Relaxed structures: K2SnHfSe4

The K and Sn atoms of K2SnHfSe4 were arranged in different patterns on the sites that they share. All patterns used one cell of 16 atoms with 6 of these sites, and the atoms and the lattice relaxed.

K2SnHfSe4 (P2/m), P2/m order with 46% unlike pairs, relaxed in r2SCAN (VASP):
{"group": "P2/m", "cell": {"a": 7.375, "b": 4.076, "c": 7.822, "beta": 106.59}, "sites": [["Hf", "1f", 0, 0.5, 0.5], ["K", "1a", 0, 0, 0], ["K", "1e", 0.5, 0.5, 0], ["Se", "2m", 0.2101, 0, 0.6957], ["Se", "2n", 0.235, 0.5, 0.2974], ["Sn", "1g", 0.5, 0, 0.5]]}

K2SnHfSe4 (P2/m), P2/m order with 46% unlike pairs, relaxed in PBEsol (VASP):
{"group": "P2/m", "cell": {"a": 7.308, "b": 4.027, "c": 7.754, "beta": 106.48}, "sites": [["Hf", "1f", 0, 0.5, 0.5], ["K", "1a", 0, 0, 0], ["K", "1e", 0.5, 0.5, 0], ["Se", "2m", 0.2115, 0, 0.6959], ["Se", "2n", 0.2366, 0.5, 0.2969], ["Sn", "1g", 0.5, 0, 0.5]]}

K2SnHfSe4 (Cmmm), P2/m order with 62% unlike pairs, relaxed in r2SCAN (VASP):
{"group": "Cmmm", "cell": {"a": 8.388, "b": 13.154, "c": 4.174}, "sites": [["Hf", "2c", 0, 0.5, 0.5], ["K", "4e", 0.25, 0.25, 0], ["Se", "4g", 0.2377, 0.5, 0], ["Se", "4j", 0, 0.3088, 0.5], ["Sn", "2d", 0, 0, 0.5]]}

K2SnHfSe4 (Cmmm), P2/m order with 62% unlike pairs, relaxed in PBEsol (VASP):
{"group": "Cmmm", "cell": {"a": 8.439, "b": 12.378, "c": 4.137}, "sites": [["Hf", "2c", 0, 0.5, 0.5], ["K", "4e", 0.25, 0.25, 0], ["Se", "4g", 0.2317, 0.5, 0], ["Se", "4j", 0, 0.295, 0.5], ["Sn", "2d", 0, 0, 0.5]]}

K2SnHfSe4 (P-1), unstable to distortion according to a learned potential, relaxed in PBEsol (VASP):
{"group": "P-1", "cell": {"a": 8.158, "b": 8.344, "c": 8.567, "alpha": 62.5, "beta": 61.69, "gamma": 61.24}, "sites": [["Hf", "1b", 0, 0, 0.5], ["Hf", "1f", 0.5, 0, 0.5], ["K", "1a", 0, 0, 0], ["K", "1c", 0, 0.5, 0], ["K", "1d", 0.5, 0, 0], ["K", "1g", 0, 0.5, 0.5], ["Se", "2i", 0.2312, 0.7682, 0.2891], ["Se", "2i", 0.2545, 0.2098, 0.2906], ["Se", "2i", 0.2616, 0.7782, 0.7044], ["Se", "2i", 0.2917, 0.2275, 0.707], ["Sn", "1e", 0.5, 0.5, 0], ["Sn", "1h", 0.5, 0.5, 0.5]]}

K2SnHfSe4 (Imma), relaxed in PBEsol (VASP):
{"group": "Imma", "cell": {"a": 8.122, "b": 8.88, "c": 12.035}, "sites": [["Hf", "4c", 0.25, 0.25, 0.25], ["K", "4a", 0, 0, 0], ["K", "4d", 0.25, 0.25, 0.75], ["Se", "8h", 0, 0.0449, 0.2568], ["Se", "8i", 0.238, 0.25, 0.4699], ["Sn", "4b", 0, 0, 0.5]]}
